Relaxed structures: Yb

One point defect at a time was put into pure Yb: Yb vacancy; Yb interstitial; H interstitial. The perfect cell has 27 atoms. Its lattice was held, and the atoms relaxed.

Yb (Fm-3m), relaxed in PBEsol (VASP):
{"group": "Fm-3m", "cell": {"a": 5.28}, "sites": [["Yb", "4a", 0, 0, 0]]}

A neutral Yb vacancy in Yb (Fm-3m), 27-atom cell, relaxed in PBEsol (VASP):
{"group": "Fm-3m", "cell": {"a": 15.839}, "sites": [["Yb", "24e", 0, 0, 0.3342], ["Yb", "32f", 0.1665, 0.1665, 0.3335], ["Yb", "48h", 0, 0.1659, 0.1659]]}

A neutral Yb interstitial in Yb (Fm-3m), 27-atom cell, spin-polarized, relaxed in PBEsol (VASP):
{"group": "Fm-3m", "cell": {"a": 15.839}, "sites": [["Yb", "4a", 0, 0, 0], ["Yb", "4b", 0, 0, 0.5], ["Yb", "24e", 0, 0, 0.3124], ["Yb", "32f", 0.1633, 0.1633, 0.3367], ["Yb", "48h", 0, 0.1665, 0.1665]]}

A neutral H interstitial in Yb (Fm-3m), 27-atom cell, spin-polarized, relaxed in PBEsol (VASP):
{"group": "F-43m", "cell": {"a": 15.839}, "sites": [["H", "4c", 0.25, 0.25, 0.25], ["Yb", "4a", 0, 0, 0], ["Yb", "16e", 0.1667, 0.1667, 0.6667], ["Yb", "16e", 0.1701, 0.1701, 0.3299], ["Yb", "24f", 0, 0, 0.3331], ["Yb", "48h", 0.0003, 0.1666, 0.8334]]}
